Relaxed structures: In4GaP5

One point defect at a time was put into In4GaP5: In vacancy (site 2 of 4); Ga-on-In antisite (site 3 of 4); In vacancy (site 4 of 4). The perfect cell has 30 atoms. Its lattice was held, and the atoms relaxed.

A neutral In vacancy (site 2 of 4) in In4GaP5 (Cm), 30-atom cell, spin-polarized, relaxed in PBE (VASP):
29
Lattice="0 7.1909 0 6.2275 -3.5955 0 -2.0758 -1.1985 -16.9713" pbc="T T T"
P 4.152 -2.397 -16.079
P 2.072 1.192 -16.084
P -0.008 4.794 -16.084
In 4.156 -2.395 -13.495
In 2.075 1.193 -13.5
In -0.005 4.796 -13.5
P 0.002 -0.003 -12.574
P 4.15 0.003 -12.574
P 2.073 3.594 -12.584
Ga -0.002 0.002 -10.164
Ga 4.152 -0.003 -10.164
Ga 2.08 3.598 -10.171
P 2.083 -1.203 -9.447
P -0.006 2.394 -9.448
P 4.151 2.406 -9.447
In 2.135 -1.231 -6.81
In -0.055 2.365 -6.814
In 4.153 2.464 -6.81
P 2.076 1.199 -5.99
P 0.001 4.794 -5.99
P 4.155 -2.395 -5.788
In 2.077 1.203 -3.387
In 0.005 4.793 -3.387
P 4.152 -0.197 -2.634
P -0.17 0.098 -2.634
P 2.254 3.698 -2.634
In 6.213 -3.591 -0.071
In 4.149 -0.015 -0.071
In 2.082 3.599 -0.074

A neutral Ga-on-In antisite (site 3 of 4) in In4GaP5 (Cm), 30-atom cell, relaxed in PBE (VASP):
30
Lattice="0 7.1909 0 6.2275 -3.5955 0 -2.0758 -1.1985 -16.9713" pbc="T T T"
In 2.076 -1.204 -16.953
In -0.005 2.4 -16.953
In -2.07 -1.195 -16.945
P 4.152 -2.394 -16.034
P 2.073 1.197 -16.05
P 0.003 4.792 -16.034
In 4.152 -2.39 -13.451
In 2.071 1.195 -13.462
In 0.006 4.791 -13.451
P -0.007 -0.004 -12.549
P 4.15 0.012 -12.549
P 2.085 3.588 -12.549
Ga -0.009 -0.005 -10.155
Ga 4.15 0.013 -10.155
Ga 2.086 3.588 -10.155
P 2.076 -1.199 -9.476
P -0.001 2.397 -9.476
P 4.152 2.397 -9.345
In 2.076 -1.199 -6.897
In -0.001 2.397 -6.897
Ga 4.151 2.397 -6.903
P 4.151 -2.521 -6.065
P 2.182 1.26 -6.065
P -0.107 4.856 -6.065
In 4.152 -2.424 -3.476
In 2.098 1.211 -3.476
In -0.023 4.808 -3.476
P 0.017 0.01 -2.56
P 4.151 -0.019 -2.566
P 2.059 3.605 -2.566

A neutral In vacancy (site 4 of 4) in In4GaP5 (Cm), 30-atom cell, spin-polarized, relaxed in PBE (VASP):
29
Lattice="0 7.1909 0 6.2275 -3.5955 0 -2.0758 -1.1985 -16.9713" pbc="T T T"
In 4.157 -4.707 -16.851
In 2.154 -1.238 -16.851
In -0.063 2.361 -16.856
P 2.081 1.201 -16.027
P 0.005 4.797 -16.027
P 4.161 -2.392 -15.786
In 2.08 1.204 -13.418
In 0.007 4.795 -13.418
P 4.153 -0.191 -12.666
P -0.165 0.097 -12.666
P 2.251 3.696 -12.665
Ga -0.027 0.007 -10.292
Ga 4.145 -0.027 -10.292
Ga 2.086 3.601 -10.295
P 2.064 -1.199 -9.53
P -0.002 2.396 -9.524
P 4.145 2.387 -9.53
In 2.067 -1.197 -6.938
In 0.002 2.398 -6.932
In 4.149 2.389 -6.938
P 4.146 -2.4 -6.02
P 2.074 1.194 -6.006
P -0.004 4.794 -6.006
In 4.153 -2.396 -3.42
In 2.077 1.198 -3.41
In 0 4.795 -3.41
P -0.002 0.008 -2.502
P 4.157 -0.005 -2.502
P 2.073 3.594 -2.504
